Tetragonal FePtNi6 from first principles

The starting structure is that of Ni3Fe (Pm-3m), with half of the Fe replaced by Pt in one ordered arrangement.

Method
The DFT code relaxed the cell in PBEsol, with the DFT code's soft PAW datasets, plane waves to 420 eV, Gaussian smearing of 0.1 eV. That geometry also served for r2SCAN. A copy was also relaxed with the machine-learned potential PET-OMat-S.

Computing times, on virtual CPUs of a shared Intel Xeon (Granite Rapids) server
Method | k-points | One run
PBEsol | 10×10×5 | 2.7 min on 2 CPUs
r2SCAN | 10×10×5 | 2.4 min on 2 CPUs
PET-OMat-S | n/a | under 1 s on 1 CPU
One run is the wall time to compute the 8-atom cell from scratch, at fixed geometry with those k-points, plus any analysis of its bands, orbitals and charges, which differs between methods.

The density of states is a broadened average over interpolated bands, and can be 20% or more from the value at the Fermi level itself. Bulk FePtNi6 was computed with parallel spins. At its relaxed geometry under PBEsol, one antiparallel start ends within 15 meV per magnetic atom, so the true order is left open. The k-mesh alone can make changes of about 3% in the density of states, so its trend here is hardly resolved.

Properties
Formation energy (eV/atom): PBEsol gives −0.065, PET-OMat-S gives −0.074
Spin moment per atom (μB): PBEsol gives 0.87, r2SCAN gives 0.97
Volume per atom (Å³): PBEsol gives 11.15, PET-OMat-S gives 11.56
Bulk modulus (GPa): PBEsol gives 232, PET-OMat-S gives 193
Density of states at E_F (states/eV per atom): PBEsol gives 1.23, r2SCAN gives 0.97
Shear modulus (GPa): PBEsol gives 104, PET-OMat-S gives 89

It has no band gap in PBEsol, and the states at the Fermi level are mainly Ni d.

Stability
At 0 K, PBEsol finds no imaginary vibration at the zone centre.

Structure
The crystal is tetragonal (P4/mmm). Its primitive cell in extended XYZ format, in Å:
8
Lattice="3.5504 0 0 0 0 -3.5504 0 7.0765 0" pbc="T T T"
Fe 0 0 0
Ni 1.775 0 -1.775
Ni 1.775 1.692 0
Ni 0 1.692 -1.775
Ni 1.775 3.538 -1.775
Ni 1.775 5.385 0
Ni 0 5.385 -1.775
Pt 0 3.538 0